Relaxed structures: CaLaZnIn

In CaLaZnIn, one In atom in 8 was replaced by Ga, Cd or Pb. All runs used one cell of 32 atoms, in which the atoms and the lattice relaxed.

CaLaZnIn (F-43m), relaxed in PBEsol:
{"group": "F-43m", "cell": {"a": 7.542}, "sites": [["Ca", "4a", 0, 0, 0], ["In", "4c", 0.25, 0.25, 0.25], ["La", "4b", 0, 0, 0.5], ["Zn", "4d", 0.25, 0.25, 0.75]]}

CaLaZnIn (F-43m), relaxed in HSE06:
{"group": "F-43m", "cell": {"a": 7.681}, "sites": [["Ca", "4a", 0, 0, 0], ["In", "4c", 0.25, 0.25, 0.25], ["La", "4b", 0, 0, 0.5], ["Zn", "4d", 0.25, 0.25, 0.75]]}

Ga substituting for In in CaLaZnIn (F-43m), 1 in 8, relaxed in r2SCAN:
{"group": "F-43m", "cell": {"a": 15.237}, "sites": [["Ca", "16e", 0.1235, 0.1235, 0.1235], ["Ca", "16e", 0.1259, 0.1259, 0.6259], ["Ga", "4a", 0, 0, 0], ["In", "4b", 0, 0, 0.5], ["In", "24g", 0.0011, 0.25, 0.75], ["La", "16e", 0.1206, 0.1206, 0.8794], ["La", "16e", 0.1257, 0.1257, 0.3743], ["Zn", "4c", 0.25, 0.25, 0.25], ["Zn", "4d", 0.25, 0.25, 0.75], ["Zn", "24f", 0, 0, 0.2528]]}

Ga substituting for In in CaLaZnIn (F-43m), 1 in 8, relaxed in PBEsol:
{"group": "F-43m", "cell": {"a": 15.03}, "sites": [["Ca", "16e", 0.1235, 0.1235, 0.1235], ["Ca", "16e", 0.1258, 0.1258, 0.6258], ["Ga", "4a", 0, 0, 0], ["In", "4b", 0, 0, 0.5], ["In", "24g", 0.0013, 0.25, 0.75], ["La", "16e", 0.1206, 0.1206, 0.8794], ["La", "16e", 0.1257, 0.1257, 0.3743], ["Zn", "4c", 0.25, 0.25, 0.25], ["Zn", "4d", 0.25, 0.25, 0.75], ["Zn", "24f", 0, 0, 0.2527]]}

Ga substituting for In in CaLaZnIn (F-43m), 1 in 8, relaxed in HSE06:
{"group": "F-43m", "cell": {"a": 15.307}, "sites": [["Ca", "16e", 0.1237, 0.1237, 0.1237], ["Ca", "16e", 0.1258, 0.1258, 0.6258], ["Ga", "4a", 0, 0, 0], ["In", "4b", 0, 0, 0.5], ["In", "24g", 0.0011, 0.25, 0.75], ["La", "16e", 0.1207, 0.1207, 0.8793], ["La", "16e", 0.1256, 0.1256, 0.3744], ["Zn", "4c", 0.25, 0.25, 0.25], ["Zn", "4d", 0.25, 0.25, 0.75], ["Zn", "24f", 0, 0, 0.2527]]}

Cd substituting for In in CaLaZnIn (F-43m), 1 in 8, relaxed in r2SCAN:
{"group": "F-43m", "cell": {"a": 15.282}, "sites": [["Ca", "16e", 0.1245, 0.1245, 0.1245], ["Ca", "16e", 0.1249, 0.1249, 0.6249], ["Cd", "4a", 0, 0, 0], ["In", "4b", 0, 0, 0.5], ["In", "24g", 0.0001, 0.25, 0.25], ["La", "16e", 0.1248, 0.1248, 0.8752], ["La", "16e", 0.125, 0.125, 0.375], ["Zn", "4c", 0.25, 0.25, 0.25], ["Zn", "4d", 0.25, 0.25, 0.75], ["Zn", "24f", 0, 0, 0.2478]]}

Cd substituting for In in CaLaZnIn (F-43m), 1 in 8, relaxed in PBEsol:
{"group": "F-43m", "cell": {"a": 15.074}, "sites": [["Ca", "16e", 0.1243, 0.1243, 0.1243], ["Ca", "16e", 0.125, 0.125, 0.625], ["Cd", "4a", 0, 0, 0], ["In", "4b", 0, 0, 0.5], ["In", "24g", 0.0002, 0.25, 0.25], ["La", "16e", 0.1248, 0.1248, 0.8752], ["La", "16e", 0.1252, 0.1252, 0.3748], ["Zn", "4c", 0.25, 0.25, 0.25], ["Zn", "4d", 0.25, 0.25, 0.75], ["Zn", "24f", 0, 0, 0.2487]]}

Cd substituting for In in CaLaZnIn (F-43m), 1 in 8, relaxed in HSE06:
{"group": "F-43m", "cell": {"a": 15.359}, "sites": [["Ca", "16e", 0.1246, 0.1246, 0.1246], ["Ca", "16e", 0.1249, 0.1249, 0.6249], ["Cd", "4a", 0, 0, 0], ["In", "4b", 0, 0, 0.5], ["In", "24g", 0.0001, 0.25, 0.25], ["La", "16e", 0.1249, 0.1249, 0.8751], ["La", "16e", 0.1249, 0.1249, 0.3751], ["Zn", "4c", 0.25, 0.25, 0.25], ["Zn", "4d", 0.25, 0.25, 0.75], ["Zn", "24f", 0, 0, 0.2477]]}

Pb substituting for In in CaLaZnIn (F-43m), 1 in 8, relaxed in r2SCAN:
{"group": "F-43m", "cell": {"a": 15.308}, "sites": [["Ca", "16e", 0.1249, 0.1249, 0.6249], ["Ca", "16e", 0.1252, 0.1252, 0.1252], ["In", "4b", 0, 0, 0.5], ["In", "24g", 0, 0.25, 0.75], ["La", "16e", 0.1255, 0.1255, 0.3745], ["La", "16e", 0.1258, 0.1258, 0.8742], ["Pb", "4a", 0, 0, 0], ["Zn", "4c", 0.25, 0.25, 0.25], ["Zn", "4d", 0.25, 0.25, 0.75], ["Zn", "24f", 0, 0, 0.2547]]}

Pb substituting for In in CaLaZnIn (F-43m), 1 in 8, relaxed in PBEsol:
{"group": "F-43m", "cell": {"a": 15.101}, "sites": [["Ca", "16e", 0.1249, 0.1249, 0.6249], ["Ca", "16e", 0.1254, 0.1254, 0.1254], ["In", "4b", 0, 0, 0.5], ["In", "24g", 0, 0.25, 0.25], ["La", "16e", 0.1253, 0.1253, 0.3747], ["La", "16e", 0.1259, 0.1259, 0.8741], ["Pb", "4a", 0, 0, 0], ["Zn", "4c", 0.25, 0.25, 0.25], ["Zn", "4d", 0.25, 0.25, 0.75], ["Zn", "24f", 0, 0, 0.2538]]}

Pb substituting for In in CaLaZnIn (F-43m), 1 in 8, relaxed in HSE06:
{"group": "F-43m", "cell": {"a": 15.375}, "sites": [["Ca", "16e", 0.1249, 0.1249, 0.6249], ["Ca", "16e", 0.1251, 0.1251, 0.1251], ["In", "4b", 0, 0, 0.5], ["In", "24g", 0, 0.25, 0.25], ["La", "16e", 0.1255, 0.1255, 0.3745], ["La", "16e", 0.1259, 0.1259, 0.8741], ["Pb", "4a", 0, 0, 0], ["Zn", "4c", 0.25, 0.25, 0.25], ["Zn", "4d", 0.25, 0.25, 0.75], ["Zn", "24f", 0, 0, 0.2544]]}
